Relaxed structures: YFeIn5

One point defect at a time was put into YFeIn5: Y-on-Fe antisite; Y-on-In antisite (12-fold site); B interstitial. The perfect cell has 28 atoms. Its lattice was held, and the atoms relaxed.

YFeIn5 (P4/mmm), spin-polarized, relaxed in r2SCAN:
{"group": "P4/mmm", "cell": {"a": 4.605, "c": 7.542}, "sites": [["Fe", "1b", 0, 0, 0.5], ["In", "1c", 0.5, 0.5, 0], ["In", "4i", 0, 0.5, 0.3046], ["Y", "1a", 0, 0, 0]]}

A neutral Y-on-Fe antisite in YFeIn5 (P4/mmm), 28-atom cell, spin-polarized, relaxed in r2SCAN:
{"group": "Cmmm", "cell": {"a": 9.209, "b": 15.084, "c": 9.209}, "sites": [["Fe", "2b", 0, 0.5, 0], ["Fe", "2c", 0, 0.5, 0.5], ["Fe", "2d", 0, 0, 0.5], ["In", "8m", 0.25, 0.25, 0.2529], ["In", "8n", 0, 0.1058, 0.2696], ["In", "8n", 0, 0.4019, 0.2494], ["In", "8p", 0.2303, 0.3939, 0], ["In", "8q", 0.2486, 0.0978, 0.5], ["Y", "2a", 0, 0, 0], ["Y", "4i", 0, 0.2399, 0], ["Y", "4j", 0, 0.2584, 0.5]]}

A neutral Y-on-Fe antisite in YFeIn5 (P4/mmm), 28-atom cell, spin-polarized, relaxed in PBEsol:
{"group": "Cmmm", "cell": {"a": 9.067, "b": 14.885, "c": 9.067}, "sites": [["Fe", "2b", 0, 0.5, 0], ["Fe", "2c", 0, 0.5, 0.5], ["Fe", "2d", 0, 0, 0.5], ["In", "8m", 0.25, 0.25, 0.2538], ["In", "8n", 0, 0.1052, 0.2709], ["In", "8n", 0, 0.4029, 0.2506], ["In", "8p", 0.2293, 0.3941, 0], ["In", "8q", 0.2493, 0.0969, 0.5], ["Y", "2a", 0, 0, 0], ["Y", "4i", 0, 0.2395, 0], ["Y", "4j", 0, 0.2587, 0.5]]}

A neutral Y-on-In antisite (12-fold site) in YFeIn5 (P4/mmm), 28-atom cell, spin-polarized, relaxed in r2SCAN:
{"group": "Cmmm", "cell": {"a": 9.209, "b": 15.084, "c": 9.209}, "sites": [["Fe", "8m", 0.25, 0.25, 0.2493], ["In", "2a", 0, 0, 0], ["In", "2b", 0, 0.5, 0], ["In", "2d", 0, 0, 0.5], ["In", "8n", 0, 0.1548, 0.2545], ["In", "8n", 0, 0.3506, 0.2536], ["In", "8p", 0.2454, 0.3471, 0], ["In", "8q", 0.2454, 0.3486, 0.5], ["Y", "2c", 0, 0.5, 0.5], ["Y", "8o", 0.2388, 0, 0.2398]]}

A neutral Y-on-In antisite (12-fold site) in YFeIn5 (P4/mmm), 28-atom cell, spin-polarized, relaxed in PBEsol:
{"group": "Cmmm", "cell": {"a": 9.067, "b": 14.885, "c": 9.067}, "sites": [["Fe", "8m", 0.25, 0.25, 0.2491], ["In", "2a", 0, 0, 0], ["In", "2b", 0, 0.5, 0], ["In", "2d", 0, 0, 0.5], ["In", "8n", 0, 0.1554, 0.2533], ["In", "8n", 0, 0.3498, 0.2528], ["In", "8p", 0.2467, 0.3465, 0], ["In", "8q", 0.2467, 0.3478, 0.5], ["Y", "2c", 0, 0.5, 0.5], ["Y", "8o", 0.2402, 0, 0.2413]]}

A neutral B interstitial in YFeIn5 (P4/mmm), 28-atom cell, spin-polarized, relaxed in r2SCAN:
29
Lattice="4.6046 0 -7.5419 4.6046 0 7.5419 0 -9.2092 0" pbc="T T T"
In 4.642 -6.879 -5.238
In 4.642 -2.297 -5.238
Fe 4.642 -4.588 -3.762
Fe 4.642 -9.192 -3.741
In 2.366 -9.192 -2.263
In 6.918 -9.192 -2.263
In 4.642 -6.857 -2.314
In 2.336 -4.588 -2.286
In 6.948 -4.588 -2.286
In 4.642 -2.319 -2.314
Y 4.642 -9.192 -0.144
Y 0.037 -9.192 -0.012
In 2.336 -6.869 0.006
In 6.948 -6.869 0.006
Y 0.037 -4.588 0.044
Y 4.642 -4.588 0.007
In 2.336 -2.307 0.006
In 6.948 -2.307 0.006
In 2.28 -9.192 2.31
B 4.642 -9.192 2.267
In 7.003 -9.192 2.31
In 4.642 -6.831 2.321
In 2.33 -4.588 2.311
In 6.953 -4.588 2.311
In 4.642 -2.345 2.321
Fe 4.642 -4.588 3.785
Fe 4.642 -9.192 4.147
In 4.642 -6.828 5.311
In 4.642 -2.347 5.311

A neutral B interstitial in YFeIn5 (P4/mmm), 28-atom cell, spin-polarized, relaxed in PBEsol:
29
Lattice="4.5336 0 -7.4427 4.5336 0 7.4427 0 -9.0672 0" pbc="T T T"
In 4.57 -6.766 -5.16
In 4.57 -2.268 -5.16
Fe 4.57 -9.051 -3.701
Fe 4.57 -4.517 -3.714
In 4.57 -6.752 -2.295
In 2.302 -4.517 -2.267
In 6.838 -4.517 -2.267
In 4.57 -2.282 -2.295
In 2.324 -9.051 -2.244
In 6.816 -9.051 -2.244
Y 4.57 -9.051 -0.157
Y 0.036 -9.051 0.022
In 2.304 -6.77 0.008
In 6.837 -6.77 0.008
Y 0.036 -4.517 0.035
Y 4.57 -4.517 0.008
In 2.304 -2.264 0.008
In 6.837 -2.264 0.008
B 4.57 -9.051 2.246
In 2.236 -9.051 2.293
In 6.904 -9.051 2.293
In 4.57 -6.714 2.305
In 2.291 -4.517 2.291
In 6.849 -4.517 2.291
In 4.57 -2.32 2.305
Fe 4.57 -4.517 3.736
Fe 4.57 -9.051 4.072
In 4.57 -6.731 5.228
In 4.57 -2.303 5.228
